Relaxed structures: YWO4

In YWO4, every Y atom was replaced by La, Gd, Dy or Lu. Each began in the structure of YWO4, and the atoms and the lattice relaxed within its symmetry.

YWO4 (Cmmm), relaxed in LDA (VASP):
{"group": "Cmmm", "cell": {"a": 6.752, "b": 6.85, "c": 3.272}, "sites": [["O", "4h", 0.2201, 0, 0.5], ["O", "4i", 0, 0.3257, 0], ["W", "2c", 0, 0.5, 0.5], ["Y", "2a", 0, 0, 0]]}

YWO4 (Cmmm), relaxed in r2SCAN-L (VASP):
{"group": "Cmmm", "cell": {"a": 6.808, "b": 6.949, "c": 3.314}, "sites": [["O", "4h", 0.2207, 0, 0.5], ["O", "4i", 0, 0.3251, 0], ["W", "2c", 0, 0.5, 0.5], ["Y", "2a", 0, 0, 0]]}

DyWO4 (Cmmm), spin-polarized, relaxed in r2SCAN (our DFT code):
{"group": "Cmmm", "cell": {"a": 6.86, "b": 6.943, "c": 3.294}, "sites": [["Dy", "2a", 0, 0, 0], ["O", "4h", 0.2258, 0, 0.5], ["O", "4i", 0, 0.3239, 0], ["W", "2c", 0, 0.5, 0.5]]}

DyWO4 (Cmmm), spin-polarized, relaxed in HSE06 (our DFT code):
{"group": "Cmmm", "cell": {"a": 6.839, "b": 6.967, "c": 3.292}, "sites": [["Dy", "2a", 0, 0, 0], ["O", "4h", 0.2255, 0, 0.5], ["O", "4i", 0, 0.3247, 0], ["W", "2c", 0, 0.5, 0.5]]}

LuWO4 (Cmmm), relaxed in LDA (VASP):
{"group": "Cmmm", "cell": {"a": 6.695, "b": 6.795, "c": 3.226}, "sites": [["Lu", "2a", 0, 0, 0], ["O", "4h", 0.2168, 0, 0.5], ["O", "4i", 0, 0.3217, 0], ["W", "2c", 0, 0.5, 0.5]]}

LuWO4 (Cmmm), relaxed in HSE06 (our DFT code):
{"group": "Cmmm", "cell": {"a": 6.726, "b": 6.88, "c": 3.253}, "sites": [["Lu", "2a", 0, 0, 0], ["O", "4h", 0.2198, 0, 0.5], ["O", "4i", 0, 0.3233, 0], ["W", "2c", 0, 0.5, 0.5]]}
